Relaxed structures: CdCN2

In CdCN2, every C atom was replaced by Si or Ge. Each began in the structure of CdCN2, and the atoms and the lattice relaxed within its symmetry.

CdSiN2 (R-3m), unstable to distortion according to a learned potential, relaxed in r2SCAN (our DFT code):
{"group": "R-3m", "cell": {"a": 3.585, "c": 16.669}, "sites": [["Cd", "3a", 0, 0, 0], ["N", "6c", 0, 0, 0.4041], ["Si", "3b", 0, 0, 0.5]]}

CdSiN2 (R-3m), unstable to distortion according to a learned potential, relaxed in PBEsol (our DFT code):
{"group": "R-3m", "cell": {"a": 3.537, "c": 16.636}, "sites": [["Cd", "3a", 0, 0, 0], ["N", "6c", 0, 0, 0.4032], ["Si", "3b", 0, 0, 0.5]]}

CdSiN2 (R-3m), unstable to distortion according to a learned potential, relaxed in LDA (VASP):
{"group": "R-3m", "cell": {"a": 3.498, "c": 16.592}, "sites": [["Cd", "3a", 0, 0, 0], ["N", "6c", 0, 0, 0.4032], ["Si", "3b", 0, 0, 0.5]]}

CdGeN2 (R-3m), unstable to distortion according to a learned potential, relaxed in r2SCAN (our DFT code):
{"group": "R-3m", "cell": {"a": 3.649, "c": 16.945}, "sites": [["Cd", "3a", 0, 0, 0], ["Ge", "3b", 0, 0, 0.5], ["N", "6c", 0, 0, 0.4002]]}

CdGeN2 (R-3m), unstable to distortion according to a learned potential, relaxed in PBEsol (our DFT code):
{"group": "R-3m", "cell": {"a": 3.613, "c": 16.872}, "sites": [["Cd", "3a", 0, 0, 0], ["Ge", "3b", 0, 0, 0.5], ["N", "6c", 0, 0, 0.3991]]}

CdGeN2 (R-3m), unstable to distortion according to a learned potential, relaxed in LDA (VASP):
{"group": "R-3m", "cell": {"a": 3.574, "c": 16.893}, "sites": [["Cd", "3a", 0, 0, 0], ["Ge", "3b", 0, 0, 0.5], ["N", "6c", 0, 0, 0.3984]]}

CdSiN2 (R-3m), held on the lattice of CdCN2, relaxed in r2SCAN (our DFT code):
{"group": "R-3m", "cell": {"a": 3.548, "c": 14.548}, "sites": [["Cd", "3a", 0, 0, 0], ["N", "6c", 0, 0, 0.393], ["Si", "3b", 0, 0, 0.5]]}

CdSiN2 (R-3m), held on the lattice of CdCN2, relaxed in PBEsol (our DFT code):
{"group": "R-3m", "cell": {"a": 3.527, "c": 14.5}, "sites": [["Cd", "3a", 0, 0, 0], ["N", "6c", 0, 0, 0.3917], ["Si", "3b", 0, 0, 0.5]]}

CdSiN2 (R-3m), held on the lattice of CdCN2, relaxed in LDA (VASP):
{"group": "R-3m", "cell": {"a": 3.478, "c": 14.474}, "sites": [["Cd", "3a", 0, 0, 0], ["N", "6c", 0, 0, 0.3921], ["Si", "3b", 0, 0, 0.5]]}
